Relaxed structures: RuAl2

A uniaxial stress strained RuAl2 along [001]. Positive strain is tensile. The atoms and the rest of the lattice relaxed, so that the only stress is the imposed one.

RuAl2 (I4/mmm), relaxed in WC (GPAW):
{"group": "I4/mmm", "cell": {"a": 3.132, "c": 8.432}, "sites": [["Al", "4e", 0, 0, 0.3407], ["Ru", "2a", 0, 0, 0]]}

RuAl2 (I4/mmm), relaxed in revTPSS (VASP):
{"group": "I4/mmm", "cell": {"a": 3.121, "c": 8.446}, "sites": [["Al", "4e", 0, 0, 0.3406], ["Ru", "2a", 0, 0, 0]]}

RuAl2 (I4/mmm), -0.5% uniaxial strain along [001], relaxed in r2SCAN (VASP):
{"group": "I4/mmm", "cell": {"a": 3.126, "c": 8.396}, "sites": [["Al", "4e", 0, 0, 0.3404], ["Ru", "2a", 0, 0, 0]]}

RuAl2 (I4/mmm), -0.5% uniaxial strain along [001], relaxed in PBEsol (VASP):
{"group": "I4/mmm", "cell": {"a": 3.126, "c": 8.38}, "sites": [["Al", "4e", 0, 0, 0.3405], ["Ru", "2a", 0, 0, 0]]}

RuAl2 (I4/mmm), -0.5% uniaxial strain along [001], relaxed in SG4 (VASP):
{"group": "I4/mmm", "cell": {"a": 3.125, "c": 8.377}, "sites": [["Al", "4e", 0, 0, 0.3403], ["Ru", "2a", 0, 0, 0]]}

RuAl2 (I4/mmm), -0.5% uniaxial strain along [001], relaxed in revTPSS (VASP):
{"group": "I4/mmm", "cell": {"a": 3.125, "c": 8.403}, "sites": [["Al", "4e", 0, 0, 0.3403], ["Ru", "2a", 0, 0, 0]]}

RuAl2 (I4/mmm), -0.5% uniaxial strain along [001], relaxed in HSE06 (VASP):
{"group": "I4/mmm", "cell": {"a": 3.117, "c": 8.387}, "sites": [["Al", "4e", 0, 0, 0.3413], ["Ru", "2a", 0, 0, 0]]}

RuAl2 (I4/mmm), +0.5% uniaxial strain along [001], relaxed in r2SCAN (VASP):
{"group": "I4/mmm", "cell": {"a": 3.117, "c": 8.481}, "sites": [["Al", "4e", 0, 0, 0.3411], ["Ru", "2a", 0, 0, 0]]}

RuAl2 (I4/mmm), +0.5% uniaxial strain along [001], relaxed in PBEsol (VASP):
{"group": "I4/mmm", "cell": {"a": 3.117, "c": 8.464}, "sites": [["Al", "4e", 0, 0, 0.3413], ["Ru", "2a", 0, 0, 0]]}

RuAl2 (I4/mmm), +0.5% uniaxial strain along [001], relaxed in SG4 (VASP):
{"group": "I4/mmm", "cell": {"a": 3.117, "c": 8.461}, "sites": [["Al", "4e", 0, 0, 0.3411], ["Ru", "2a", 0, 0, 0]]}

RuAl2 (I4/mmm), +0.5% uniaxial strain along [001], relaxed in revTPSS (VASP):
{"group": "I4/mmm", "cell": {"a": 3.117, "c": 8.488}, "sites": [["Al", "4e", 0, 0, 0.341], ["Ru", "2a", 0, 0, 0]]}

RuAl2 (I4/mmm), +0.5% uniaxial strain along [001], relaxed in HSE06 (VASP):
{"group": "I4/mmm", "cell": {"a": 3.108, "c": 8.471}, "sites": [["Al", "4e", 0, 0, 0.3421], ["Ru", "2a", 0, 0, 0]]}

RuAl2 (I4/mmm), +1% uniaxial strain along [001], relaxed in r2SCAN (VASP):
{"group": "I4/mmm", "cell": {"a": 3.113, "c": 8.523}, "sites": [["Al", "4e", 0, 0, 0.3415], ["Ru", "2a", 0, 0, 0]]}

RuAl2 (I4/mmm), +1% uniaxial strain along [001], relaxed in PBEsol (VASP):
{"group": "I4/mmm", "cell": {"a": 3.113, "c": 8.506}, "sites": [["Al", "4e", 0, 0, 0.3416], ["Ru", "2a", 0, 0, 0]]}

RuAl2 (I4/mmm), +1% uniaxial strain along [001], relaxed in SG4 (VASP):
{"group": "I4/mmm", "cell": {"a": 3.112, "c": 8.504}, "sites": [["Al", "4e", 0, 0, 0.3414], ["Ru", "2a", 0, 0, 0]]}

RuAl2 (I4/mmm), +1% uniaxial strain along [001], relaxed in WC (GPAW):
{"group": "I4/mmm", "cell": {"a": 3.123, "c": 8.517}, "sites": [["Al", "4e", 0, 0, 0.3415], ["Ru", "2a", 0, 0, 0]]}

RuAl2 (I4/mmm), +1% uniaxial strain along [001], relaxed in revTPSS (VASP):
{"group": "I4/mmm", "cell": {"a": 3.113, "c": 8.53}, "sites": [["Al", "4e", 0, 0, 0.3414], ["Ru", "2a", 0, 0, 0]]}

RuAl2 (I4/mmm), +1% uniaxial strain along [001], relaxed in HSE06 (VASP):
{"group": "I4/mmm", "cell": {"a": 3.104, "c": 8.513}, "sites": [["Al", "4e", 0, 0, 0.3425], ["Ru", "2a", 0, 0, 0]]}

RuAl2 (I4/mmm), +1% uniaxial strain along [001], other dimensions held, relaxed in r2SCAN (VASP):
{"group": "I4/mmm", "cell": {"a": 3.121, "c": 8.523}, "sites": [["Al", "4e", 0, 0, 0.3415], ["Ru", "2a", 0, 0, 0]]}

RuAl2 (I4/mmm), +1% uniaxial strain along [001], other dimensions held, relaxed in PBEsol (VASP):
{"group": "I4/mmm", "cell": {"a": 3.122, "c": 8.506}, "sites": [["Al", "4e", 0, 0, 0.3416], ["Ru", "2a", 0, 0, 0]]}

RuAl2 (I4/mmm), +1% uniaxial strain along [001], other dimensions held, relaxed in SG4 (VASP):
{"group": "I4/mmm", "cell": {"a": 3.121, "c": 8.504}, "sites": [["Al", "4e", 0, 0, 0.3414], ["Ru", "2a", 0, 0, 0]]}

RuAl2 (I4/mmm), +1% uniaxial strain along [001], other dimensions held, relaxed in revTPSS (VASP):
{"group": "I4/mmm", "cell": {"a": 3.121, "c": 8.53}, "sites": [["Al", "4e", 0, 0, 0.3413], ["Ru", "2a", 0, 0, 0]]}

RuAl2 (I4/mmm), +1% uniaxial strain along [001], other dimensions held, relaxed in HSE06 (VASP):
{"group": "I4/mmm", "cell": {"a": 3.112, "c": 8.513}, "sites": [["Al", "4e", 0, 0, 0.3424], ["Ru", "2a", 0, 0, 0]]}
